Relaxed structures: Ag2Al

In Ag2Al, every Ag atom was replaced by Zn, Au or Hg. Each began in the structure of Ag2Al, and the atoms and the lattice relaxed within its symmetry.

Ag2Al (Cmmm), relaxed in vdW-DF2 (VASP):
{"group": "Cmmm", "cell": {"a": 4.333, "b": 12.86, "c": 4.057}, "sites": [["Ag", "2a", 0, 0, 0], ["Ag", "2c", 0, 0.5, 0.5], ["Ag", "4i", 0, 0.3286, 0], ["Al", "4j", 0, 0.1676, 0.5]]}

Ag2Al (Cmmm), relaxed in r2SCAN+D3(BJ)-ATM (our DFT code):
{"group": "Cmmm", "cell": {"a": 4.146, "b": 12.311, "c": 3.823}, "sites": [["Ag", "2a", 0, 0, 0], ["Ag", "2c", 0, 0.5, 0.5], ["Ag", "4i", 0, 0.3283, 0], ["Al", "4j", 0, 0.1656, 0.5]]}

Ag2Al (Cmmm), relaxed in SCAN+rVV10 (VASP) (doubtful: it relaxed to a cell whose proportions differ from the given one's by over 8%):
{"group": "Cmmm", "cell": {"a": 4.242, "b": 12.685, "c": 3.569}, "sites": [["Ag", "2a", 0, 0, 0], ["Ag", "2c", 0, 0.5, 0.5], ["Ag", "4i", 0, 0.3253, 0], ["Al", "4j", 0, 0.1623, 0.5]]}

Ag2Al (Cmmm), relaxed in HSE06 (our DFT code):
{"group": "Cmmm", "cell": {"a": 4.154, "b": 12.492, "c": 3.873}, "sites": [["Ag", "2a", 0, 0, 0], ["Ag", "2c", 0, 0.5, 0.5], ["Ag", "4i", 0, 0.3283, 0], ["Al", "4j", 0, 0.165, 0.5]]}

Ag2Al (Cmmm), relaxed in WC (SIESTA):
{"group": "Cmmm", "cell": {"a": 4.162, "b": 12.401, "c": 3.817}, "sites": [["Ag", "2a", 0, 0, 0], ["Ag", "2c", 0, 0.5, 0.5], ["Ag", "4i", 0, 0.3285, 0], ["Al", "4j", 0, 0.1641, 0.5]]}

Ag2Al (Cmmm), relaxed in LDA (CP2K):
{"group": "Cmmm", "cell": {"a": 4.105, "b": 12.218, "c": 3.771}, "sites": [["Ag", "2a", 0, 0, 0], ["Ag", "2c", 0, 0.5, 0.5], ["Ag", "4i", 0, 0.3279, 0], ["Al", "4j", 0, 0.1639, 0.5]]}

Zn2Al (Cmmm), relaxed in r2SCAN (our DFT code):
{"group": "Cmmm", "cell": {"a": 3.92, "b": 11.761, "c": 3.912}, "sites": [["Al", "4j", 0, 0.1645, 0.5], ["Zn", "2a", 0, 0, 0], ["Zn", "2c", 0, 0.5, 0.5], ["Zn", "4i", 0, 0.334, 0]]}

Zn2Al (Cmmm), relaxed in PBEsol (our DFT code):
{"group": "Cmmm", "cell": {"a": 3.91, "b": 11.746, "c": 3.904}, "sites": [["Al", "4j", 0, 0.1641, 0.5], ["Zn", "2a", 0, 0, 0], ["Zn", "2c", 0, 0.5, 0.5], ["Zn", "4i", 0, 0.3344, 0]]}

Zn2Al (Cmmm), relaxed in r2SCAN+D3(BJ)-ATM (our DFT code):
{"group": "Cmmm", "cell": {"a": 3.903, "b": 11.704, "c": 3.893}, "sites": [["Al", "4j", 0, 0.1645, 0.5], ["Zn", "2a", 0, 0, 0], ["Zn", "2c", 0, 0.5, 0.5], ["Zn", "4i", 0, 0.334, 0]]}

Zn2Al (Cmmm), relaxed in SCAN+rVV10 (VASP):
{"group": "Cmmm", "cell": {"a": 3.889, "b": 11.665, "c": 3.877}, "sites": [["Al", "4j", 0, 0.1625, 0.5], ["Zn", "2a", 0, 0, 0], ["Zn", "2c", 0, 0.5, 0.5], ["Zn", "4i", 0, 0.3333, 0]]}

Zn2Al (Cmmm), relaxed in HSE06 (our DFT code):
{"group": "Cmmm", "cell": {"a": 3.987, "b": 12.046, "c": 3.939}, "sites": [["Al", "4j", 0, 0.1656, 0.5], ["Zn", "2a", 0, 0, 0], ["Zn", "2c", 0, 0.5, 0.5], ["Zn", "4i", 0, 0.3346, 0]]}

Au2Al (Cmmm), unstable to distortion according to a learned potential, relaxed in r2SCAN (our DFT code):
{"group": "Cmmm", "cell": {"a": 4.324, "b": 12.883, "c": 3.563}, "sites": [["Al", "4j", 0, 0.1605, 0.5], ["Au", "2a", 0, 0, 0], ["Au", "2c", 0, 0.5, 0.5], ["Au", "4i", 0, 0.3201, 0]]}

Au2Al (Cmmm), unstable to distortion according to a learned potential, relaxed in PBEsol (our DFT code):
{"group": "Cmmm", "cell": {"a": 4.297, "b": 12.818, "c": 3.548}, "sites": [["Al", "4j", 0, 0.1601, 0.5], ["Au", "2a", 0, 0, 0], ["Au", "2c", 0, 0.5, 0.5], ["Au", "4i", 0, 0.3207, 0]]}

Au2Al (Cmmm), unstable to distortion according to a learned potential, relaxed in r2SCAN+D3(BJ)-ATM (our DFT code):
{"group": "Cmmm", "cell": {"a": 4.312, "b": 12.837, "c": 3.553}, "sites": [["Al", "4j", 0, 0.1607, 0.5], ["Au", "2a", 0, 0, 0], ["Au", "2c", 0, 0.5, 0.5], ["Au", "4i", 0, 0.3202, 0]]}

Au2Al (Cmmm), unstable to distortion according to a learned potential, relaxed in SCAN+rVV10 (VASP):
{"group": "Cmmm", "cell": {"a": 4.255, "b": 12.785, "c": 3.513}, "sites": [["Al", "4j", 0, 0.16, 0.5], ["Au", "2a", 0, 0, 0], ["Au", "2c", 0, 0.5, 0.5], ["Au", "4i", 0, 0.3191, 0]]}

Au2Al (Cmmm), unstable to distortion according to a learned potential, relaxed in HSE06 (our DFT code):
{"group": "Cmmm", "cell": {"a": 4.368, "b": 12.963, "c": 3.512}, "sites": [["Al", "4j", 0, 0.1609, 0.5], ["Au", "2a", 0, 0, 0], ["Au", "2c", 0, 0.5, 0.5], ["Au", "4i", 0, 0.3197, 0]]}

Hg2Al (Cmmm), unstable to distortion according to a learned potential, relaxed in PBEsol (our DFT code):
{"group": "Cmmm", "cell": {"a": 4.996, "b": 12.509, "c": 4.05}, "sites": [["Al", "4j", 0, 0.1615, 0.5], ["Hg", "2a", 0, 0, 0], ["Hg", "2c", 0, 0.5, 0.5], ["Hg", "4i", 0, 0.3223, 0]]}

Hg2Al (Cmmm), unstable to distortion according to a learned potential, relaxed in r2SCAN+D3(BJ)-ATM (our DFT code):
{"group": "Cmmm", "cell": {"a": 5.173, "b": 12.505, "c": 4.036}, "sites": [["Al", "4j", 0, 0.1616, 0.5], ["Hg", "2a", 0, 0, 0], ["Hg", "2c", 0, 0.5, 0.5], ["Hg", "4i", 0, 0.3208, 0]]}

Hg2Al (Cmmm), unstable to distortion according to a learned potential, relaxed in SCAN+rVV10 (VASP) (doubtful: it relaxed to a cell whose proportions differ from the given one's by over 8%):
{"group": "Cmmm", "cell": {"a": 5.676, "b": 13.197, "c": 3.483}, "sites": [["Al", "4j", 0, 0.16, 0.5], ["Hg", "2a", 0, 0, 0], ["Hg", "2c", 0, 0.5, 0.5], ["Hg", "4i", 0, 0.3185, 0]]}

Hg2Al (Cmmm), unstable to distortion according to a learned potential, relaxed in HSE06 (our DFT code):
{"group": "Cmmm", "cell": {"a": 5.318, "b": 13.011, "c": 3.887}, "sites": [["Al", "4j", 0, 0.1612, 0.5], ["Hg", "2a", 0, 0, 0], ["Hg", "2c", 0, 0.5, 0.5], ["Hg", "4i", 0, 0.3209, 0]]}

Hg2Al (Cmmm), unstable to distortion according to a learned potential, relaxed in LDA (CP2K):
{"group": "Cmmm", "cell": {"a": 4.976, "b": 12.385, "c": 4.0}, "sites": [["Al", "4j", 0, 0.1604, 0.5], ["Hg", "2a", 0, 0, 0], ["Hg", "2c", 0, 0.5, 0.5], ["Hg", "4i", 0, 0.3215, 0]]}

Zn2Al (Cmmm), held on the lattice of Ag2Al, relaxed in r2SCAN (our DFT code):
{"group": "Cmmm", "cell": {"a": 4.161, "b": 12.361, "c": 3.842}, "sites": [["Al", "4j", 0, 0.166, 0.5], ["Zn", "2a", 0, 0, 0], ["Zn", "2c", 0, 0.5, 0.5], ["Zn", "4i", 0, 0.3352, 0]]}

Zn2Al (Cmmm), held on the lattice of Ag2Al, relaxed in PBEsol (our DFT code):
{"group": "Cmmm", "cell": {"a": 4.131, "b": 12.294, "c": 3.806}, "sites": [["Al", "4j", 0, 0.1656, 0.5], ["Zn", "2a", 0, 0, 0], ["Zn", "2c", 0, 0.5, 0.5], ["Zn", "4i", 0, 0.336, 0]]}

Zn2Al (Cmmm), held on the lattice of Ag2Al, relaxed in r2SCAN+D3(BJ)-ATM (our DFT code):
{"group": "Cmmm", "cell": {"a": 4.146, "b": 12.31, "c": 3.823}, "sites": [["Al", "4j", 0, 0.166, 0.5], ["Zn", "2a", 0, 0, 0], ["Zn", "2c", 0, 0.5, 0.5], ["Zn", "4i", 0, 0.3352, 0]]}

Zn2Al (Cmmm), held on the lattice of Ag2Al, relaxed in SCAN+rVV10 (VASP) (doubtful: it relaxed to a cell whose proportions differ from the given one's by over 8%):
{"group": "Cmmm", "cell": {"a": 4.242, "b": 12.68, "c": 3.571}, "sites": [["Al", "4j", 0, 0.1648, 0.5], ["Zn", "2a", 0, 0, 0], ["Zn", "2c", 0, 0.5, 0.5], ["Zn", "4i", 0, 0.3345, 0]]}

Zn2Al (Cmmm), held on the lattice of Ag2Al, relaxed in HSE06 (our DFT code):
{"group": "Cmmm", "cell": {"a": 4.157, "b": 12.483, "c": 3.872}, "sites": [["Al", "4j", 0, 0.1665, 0.5], ["Zn", "2a", 0, 0, 0], ["Zn", "2c", 0, 0.5, 0.5], ["Zn", "4i", 0, 0.3348, 0]]}
